Relaxed structures: Sc2Pd9Te

In Sc2Pd9Te, one Te atom in 4 was replaced by P or Se. All runs used one cell of 48 atoms, in which the atoms and the lattice relaxed.

Sc2Pd9Te (P4/mmm), relaxed in PBEsol:
{"group": "P4/mmm", "cell": {"a": 3.958, "c": 11.943}, "sites": [["Pd", "1c", 0.5, 0.5, 0], ["Pd", "2e", 0, 0.5, 0.5], ["Pd", "2h", 0.5, 0.5, 0.3336], ["Pd", "4i", 0, 0.5, 0.1702], ["Sc", "2g", 0, 0, 0.3389], ["Te", "1a", 0, 0, 0]]}

P substituting for Te in Sc2Pd9Te (P4/mmm), 1 in 4, relaxed in r2SCAN:
{"group": "I4mm", "cell": {"a": 7.915, "c": 24.413}, "sites": [["P", "2a", 0, 0, 0.965], ["Pd", "8c", 0.2093, 0.2093, 0.001], ["Pd", "8c", 0.2434, 0.2434, 0.6671], ["Pd", "8c", 0.2443, 0.2443, 0.3327], ["Pd", "8d", 0, 0.2463, 0.0911], ["Pd", "8d", 0, 0.2481, 0.5795], ["Pd", "8d", 0, 0.2497, 0.2491], ["Pd", "8d", 0, 0.2499, 0.7504], ["Pd", "8d", 0, 0.2507, 0.9101], ["Pd", "8d", 0, 0.2557, 0.4196], ["Sc", "2a", 0, 0, 0.1711], ["Sc", "2a", 0, 0, 0.3335], ["Sc", "2a", 0, 0, 0.6689], ["Sc", "2a", 0, 0, 0.8292], ["Sc", "4b", 0, 0.5, 0.1675], ["Sc", "4b", 0, 0.5, 0.3272], ["Te", "2a", 0, 0, 0.4957], ["Te", "4b", 0, 0.5, 0.0062]]}

P substituting for Te in Sc2Pd9Te (P4/mmm), 1 in 4, relaxed in PBEsol:
{"group": "I4mm", "cell": {"a": 7.853, "c": 24.141}, "sites": [["P", "2a", 0, 0, 0.0318], ["Pd", "8c", 0.2131, 0.2131, 0.9984], ["Pd", "8c", 0.244, 0.244, 0.3327], ["Pd", "8c", 0.2448, 0.2448, 0.6663], ["Pd", "8d", 0, 0.2466, 0.9093], ["Pd", "8d", 0, 0.2492, 0.4202], ["Pd", "8d", 0, 0.2497, 0.7502], ["Pd", "8d", 0, 0.25, 0.2492], ["Pd", "8d", 0, 0.2501, 0.0885], ["Pd", "8d", 0, 0.2545, 0.5794], ["Sc", "2a", 0, 0, 0.1705], ["Sc", "2a", 0, 0, 0.3311], ["Sc", "2a", 0, 0, 0.6666], ["Sc", "2a", 0, 0, 0.8288], ["Sc", "4b", 0, 0.5, 0.1715], ["Sc", "4b", 0, 0.5, 0.3317], ["Te", "2a", 0, 0, 0.5019], ["Te", "4b", 0, 0.5, 0.4952]]}

Se substituting for Te in Sc2Pd9Te (P4/mmm), 1 in 4, relaxed in r2SCAN:
{"group": "I4mm", "cell": {"a": 7.959, "c": 24.343}, "sites": [["Pd", "8c", 0.247, 0.247, 0.5], ["Pd", "8c", 0.2488, 0.2488, 0.1677], ["Pd", "8c", 0.2499, 0.2499, 0.8326], ["Pd", "8d", 0, 0.2446, 0.4133], ["Pd", "8d", 0, 0.2451, 0.9136], ["Pd", "8d", 0, 0.2498, 0.2503], ["Pd", "8d", 0, 0.2499, 0.7502], ["Pd", "8d", 0, 0.2543, 0.5878], ["Pd", "8d", 0, 0.2571, 0.0853], ["Sc", "2a", 0, 0, 0.1678], ["Sc", "2a", 0, 0, 0.3279], ["Sc", "2a", 0, 0, 0.6681], ["Sc", "2a", 0, 0, 0.8283], ["Sc", "4b", 0, 0.5, 0.1733], ["Sc", "4b", 0, 0.5, 0.3334], ["Se", "2a", 0, 0, 0.0268], ["Te", "2a", 0, 0, 0.5122], ["Te", "4b", 0, 0.5, 0.487]]}

Se substituting for Te in Sc2Pd9Te (P4/mmm), 1 in 4, relaxed in PBEsol:
{"group": "I4mm", "cell": {"a": 7.895, "c": 23.977}, "sites": [["Pd", "8c", 0.2466, 0.2466, 0.9999], ["Pd", "8c", 0.2491, 0.2491, 0.3333], ["Pd", "8c", 0.2496, 0.2496, 0.667], ["Pd", "8d", 0, 0.2468, 0.4157], ["Pd", "8d", 0, 0.2472, 0.9139], ["Pd", "8d", 0, 0.2499, 0.7504], ["Pd", "8d", 0, 0.25, 0.2502], ["Pd", "8d", 0, 0.2526, 0.5854], ["Pd", "8d", 0, 0.2538, 0.0853], ["Sc", "2a", 0, 0, 0.1689], ["Sc", "2a", 0, 0, 0.3295], ["Sc", "2a", 0, 0, 0.6685], ["Sc", "2a", 0, 0, 0.8297], ["Sc", "4b", 0, 0.5, 0.1717], ["Sc", "4b", 0, 0.5, 0.3327], ["Se", "2a", 0, 0, 0.0212], ["Te", "2a", 0, 0, 0.5046], ["Te", "4b", 0, 0.5, 0.493]]}
